Relaxed structures: CsRb3H4

One point defect at a time was put into CsRb3H4: Cs-on-Rb antisite; Rb interstitial. The perfect cell has 32 atoms. Its lattice was held, and the atoms relaxed.

A neutral Cs-on-Rb antisite in CsRb3H4 (Pm-3m), 32-atom cell, relaxed in PBEsol (Quantum ESPRESSO):
{"group": "I4/mmm", "cell": {"a": 12.026, "c": 12.026}, "sites": [["Cs", "2b", 0, 0, 0.5], ["Cs", "8h", 0.2499, 0.2499, 0], ["H", "4d", 0, 0.5, 0.25], ["H", "4e", 0, 0, 0.2437], ["H", "8f", 0.25, 0.25, 0.25], ["H", "8i", 0, 0.25, 0], ["H", "8j", 0, 0.2567, 0.5], ["Rb", "2a", 0, 0, 0], ["Rb", "4c", 0, 0.5, 0], ["Rb", "16n", 0, 0.2511, 0.2485]]}

A neutral Rb interstitial in CsRb3H4 (Pm-3m), 32-atom cell, relaxed in PBEsol (Quantum ESPRESSO):
{"group": "R3m", "cell": {"a": 17.008, "c": 10.415}, "sites": [["Cs", "3a", 0, 0, 0.4454], ["Cs", "9b", 0.0075, 0.5037, 0.5058], ["H", "3a", 0, 0, 0.0169], ["H", "9b", 0.009, 0.5045, 0.0015], ["H", "9b", 0.0814, 0.1629, 0.6567], ["H", "9b", 0.172, 0.086, 0.3224], ["H", "18c", 0.0782, 0.4085, 0.6709], ["Rb", "3a", 0, 0, 0.7639], ["Rb", "9b", 0.0852, 0.1703, 0.1629], ["Rb", "9b", 0.2121, 0.106, 0.8547], ["Rb", "18c", 0.0901, 0.4161, 0.1644]]}
